Crystal record: TiIrNi2Ge2 (P4mm)

This crystal was built from TiPdNi2Ge2 (P4mm; itself made from PdNiGe by substitution) by replacing Pd by Co, then replacing Co by Ir.

Structure relaxed by PBEsol in our DFT code. Relaxed separately: the hybrid HSE06 (our DFT code), the machine-learned potential PET-OMat-S and r2SCAN (our DFT code).

Computing times, on virtual CPUs of a shared AMD EPYC server
Method | k-points | One run
PBEsol (our DFT code) | 10×10×6 | 40 s on 1 CPU
r2SCAN-L (VASP) | 10×10×6 | not given
r2SCAN (our DFT code) | 10×10×6 | 40 s on 1 CPU
HSE06 (our DFT code) | 8×8×5 | 91 s on 4 CPUs
HSE12s (our DFT code) | 8×8×5 | 75 s on 4 CPUs
PET-OMat-S | n/a | under 1 s on 1 CPU
One run is the wall time to compute the 6-atom cell from scratch, at fixed geometry with those k-points, plus any analysis of its bands, orbitals and charges, which differs between methods.

The properties listed below are for a state with no moment on Ni. HSE06 tends to make a metal's bands too wide and its moments too large, so a GGA is often nearer to measurement. The density of states is a broadened average over interpolated bands, and can be 20% or more from the value at the Fermi level itself.

The crystal is tetragonal (P4mm). Its primitive cell in extended XYZ format, in Å:
6
Lattice="3.6097 0 0 0 3.6097 0 0 0 6.141" pbc="T T T"
Ti 1.805 1.805 4.018
Ni 1.805 0 6.124
Ni 0 1.805 6.124
Ge 1.805 1.805 1.526
Ge 0 0 4.61
Ir 0 0 2.162

Property | PBEsol | HSE06 | PET-OMat-S | r2SCAN
Formation energy (eV/atom) | −0.412 | −0.391 | −0.371 | −0.367
Volume per atom (Å³) | 13.34 | 13.41 | 13.80 | 13.52
Bulk modulus (GPa) | 199 | n/a | 178 | 194
Density of states at E_F (states/eV per atom) | 1.06 | 0.73 | n/a | 1.02
Shear modulus (GPa) | 32 | n/a | 50 | 34
Debye temperature from elasticity (K) | 251 | n/a | 311 | 259
Highest phonon at Γ (cm⁻¹) | 306 | 306 | 298 | 302

It has no band gap in PBEsol, and the states at the Fermi level are mainly Ni d and Ti d. It has none in HSE06 or HSE12s either.

At 0 K, PBEsol finds no imaginary vibration at the zone centre, though HSE06 finds it unstable against strain.